Relaxed structures: AlInGa6As8

A uniaxial stress strained AlInGa6As8 along [100]. Positive strain is tensile. Indices refer to the conventional cell of the ordered crystal (I-42m). On the tetragonal axes of the simpler crystal in which Al and In aren't told apart, [100] is of the type <110>. The atoms and the rest of the lattice relaxed, so that the only stress is the imposed one.

AlInGa6As8 (I-42m), -1% uniaxial strain along [100], relaxed in LDA (VASP):
{"group": "I222", "cell": {"a": 5.609, "b": 5.684, "c": 22.759}, "sites": [["Al", "2a", 0, 0, 0], ["As", "8k", 0.2386, 0.2389, 0.9336], ["As", "8k", 0.2468, 0.2469, 0.6888], ["Ga", "4i", 0, 0, 0.2485], ["Ga", "4j", 0, 0.5, 0.1274], ["Ga", "4j", 0, 0.5, 0.3726], ["In", "2c", 0, 0, 0.5]]}

AlInGa6As8 (I-42m), -0.5% uniaxial strain along [100], relaxed in LDA (VASP):
{"group": "I222", "cell": {"a": 5.637, "b": 5.675, "c": 22.722}, "sites": [["Al", "2a", 0, 0, 0], ["As", "8k", 0.2387, 0.2389, 0.9336], ["As", "8k", 0.2468, 0.2469, 0.6887], ["Ga", "4i", 0, 0, 0.2485], ["Ga", "4j", 0, 0.5, 0.1274], ["Ga", "4j", 0, 0.5, 0.3726], ["In", "2c", 0, 0, 0.5]]}

AlInGa6As8 (I-42m), +0.5% uniaxial strain along [100], relaxed in LDA (VASP):
{"group": "I222", "cell": {"a": 5.656, "b": 5.694, "c": 22.65}, "sites": [["Al", "2a", 0, 0, 0], ["As", "8k", 0.2388, 0.2389, 0.0664], ["As", "8k", 0.2469, 0.2469, 0.3113], ["Ga", "4i", 0, 0, 0.2485], ["Ga", "4j", 0, 0.5, 0.1274], ["Ga", "4j", 0, 0.5, 0.3726], ["In", "2c", 0, 0, 0.5]]}

AlInGa6As8 (I-42m), +1% uniaxial strain along [100], relaxed in LDA (VASP):
{"group": "I222", "cell": {"a": 5.647, "b": 5.722, "c": 22.615}, "sites": [["Al", "2a", 0, 0, 0], ["As", "8k", 0.2388, 0.239, 0.0664], ["As", "8k", 0.2469, 0.247, 0.3113], ["Ga", "4i", 0, 0, 0.2485], ["Ga", "4j", 0, 0.5, 0.1274], ["Ga", "4j", 0, 0.5, 0.3726], ["In", "2c", 0, 0, 0.5]]}

AlInGa6As8 (I-42m), +1% uniaxial strain along [100], other dimensions held, relaxed in LDA (VASP):
{"group": "I222", "cell": {"a": 5.665, "b": 5.722, "c": 22.686}, "sites": [["Al", "2a", 0, 0, 0], ["As", "8k", 0.2388, 0.239, 0.0664], ["As", "8k", 0.247, 0.2471, 0.3113], ["Ga", "4i", 0, 0, 0.2486], ["Ga", "4j", 0, 0.5, 0.1274], ["Ga", "4j", 0, 0.5, 0.3726], ["In", "2c", 0, 0, 0.5]]}
